BaLaFeNbO6 (Cm)

BaLaFeNbO6 was derived from BaLaFeBiO6 (Cm) by replacing Bi by Nb.

Structure relaxed by r2SCAN in the program VASP. Relaxed separately: PBEsol (VASP) and the machine-learned potential SevenNet-0.

Computing times, on virtual CPUs of a shared Intel Xeon server
Method | k-points | One run
r2SCAN (VASP) | 7×7×6 | not given
PBEsol (VASP) | 7×7×6 | not given
HSE06 (VASP) | 4×4×4 | not given
SevenNet-0 | n/a | under 1 s on 1 CPU
PBEsol+DMFT (w2dynamics) | 8×8×8 | 31 min on 8 CPUs
One run is the wall time to compute the 10-atom cell from scratch, at fixed geometry with those k-points, plus any analysis of its bands, orbitals and charges, which differs between methods. DMFT's k-points and times are for primitive cells, which can have fewer atoms, and one run covers its bands and all the iterations of its loop.

r2SCAN often misses the gap of magnetic compounds like this one. The density of states is a broadened average over interpolated bands, and can be 20% or more from the value at the Fermi level itself. The spins were started parallel, and another order may lie lower.

The crystal is monoclinic, Cm (No. 8), with a = 9.847 Å, b = 5.717 Å, c = 5.750 Å, β = 125.6°. Its sites are O 2a (0.493, 0, 0.902), 2a (0.004, 0, 0.544), 4b (0.215, 0.258, 0.482), 4b (0.286, 0.232, 0.040); Fe 2a (0.748, 0, 0.246); Ba 2a (0.999, 0, 0.996); La 2a (0.496, 0, 0.479); Nb 2a (0.247, 0, 0.745).

Property | Method and value
Formation energy (eV/atom) | r2SCAN gives −2.989, PBEsol gives −2.752
Spin moment per atom (μB) | r2SCAN gives 0.40, PBEsol gives 0.40
Volume per atom (Å³) | r2SCAN gives 13.17, PBEsol gives 12.87, SevenNet-0 gives 13.92
Density of states at E_F (states/eV per atom) | r2SCAN gives 0.32, PBEsol gives 0.35

It has no band gap in r2SCAN, and the states at the Fermi level are mainly Fe d. VdW-DF2 in the program VASP has no result, as its relaxation didn't settle in 14 steps. Dynamical mean-field theory (PBEsol+DMFT in w2dynamics; U = 7.2 eV and J = 0.82 eV on Fe d; U = 3.1 eV and J = 0.48 eV on Nb d; a static U of 8 eV on O p; no 4f states) describes the paramagnet at 600 K. Such results depend on U and J, and a gap is typically 0.6 eV off. The paramagnet is an insulator, whose states are 93% Fe and Nb d just below the gap and 75% just above. It has a gap of about 1.5 eV and unscreened d moments of up to 3.8 μB.

At 0 K, SevenNet-0 finds it unstable, with imaginary vibration at the zone centre (down to 65i cm⁻¹).